Relaxed structures: HfZrTi2O8

Biaxial strain was applied to HfZrTi2O8 in the (001) plane. Positive strain is tensile. The atoms and the rest of the lattice relaxed, so that the only stress is the imposed one.

HfZrTi2O8 (I-4), -2.4% biaxial strain in the (001) plane, relaxed in PBE (GPAW):
{"group": "I-4", "cell": {"a": 4.867, "c": 10.739}, "sites": [["Hf", "2b", 0, 0, 0.5], ["O", "8g", 0.1891, 0.2332, 0.3365], ["O", "8g", 0.1902, 0.7345, 0.9137], ["Ti", "2a", 0, 0, 0], ["Ti", "2c", 0, 0.5, 0.25], ["Zr", "2d", 0, 0.5, 0.75]]}

HfZrTi2O8 (I-4), -1.2% biaxial strain in the (001) plane, relaxed in PBE (GPAW):
{"group": "I-4", "cell": {"a": 4.927, "c": 10.63}, "sites": [["Hf", "2b", 0, 0, 0.5], ["O", "8g", 0.1872, 0.2325, 0.3363], ["O", "8g", 0.1883, 0.7336, 0.9139], ["Ti", "2a", 0, 0, 0], ["Ti", "2c", 0, 0.5, 0.25], ["Zr", "2d", 0, 0.5, 0.75]]}

HfZrTi2O8 (I-4), +1.2% biaxial strain in the (001) plane, relaxed in PBE (GPAW):
{"group": "I-4", "cell": {"a": 5.047, "c": 10.435}, "sites": [["Hf", "2b", 0, 0, 0.5], ["O", "8g", 0.1816, 0.2307, 0.3359], ["O", "8g", 0.1829, 0.7315, 0.9144], ["Ti", "2a", 0, 0, 0], ["Ti", "2c", 0, 0.5, 0.25], ["Zr", "2d", 0, 0.5, 0.75]]}

HfZrTi2O8 (I-4), +2.4% biaxial strain in the (001) plane, relaxed in PBE (GPAW):
{"group": "I-4", "cell": {"a": 5.107, "c": 10.341}, "sites": [["Hf", "2b", 0, 0, 0.5], ["O", "8g", 0.1777, 0.2296, 0.3359], ["O", "8g", 0.1791, 0.7302, 0.9144], ["Ti", "2a", 0, 0, 0], ["Ti", "2c", 0, 0.5, 0.25], ["Zr", "2d", 0, 0.5, 0.75]]}

HfZrTi2O8 (I-4), +2.4% biaxial strain in the (001) plane, other dimensions held, relaxed in PBE (GPAW):
{"group": "I-4", "cell": {"a": 5.107, "c": 10.53}, "sites": [["Hf", "2b", 0, 0, 0.5], ["O", "8g", 0.1788, 0.229, 0.3343], ["O", "8g", 0.1803, 0.7298, 0.9161], ["Ti", "2a", 0, 0, 0], ["Ti", "2c", 0, 0.5, 0.25], ["Zr", "2d", 0, 0.5, 0.75]]}
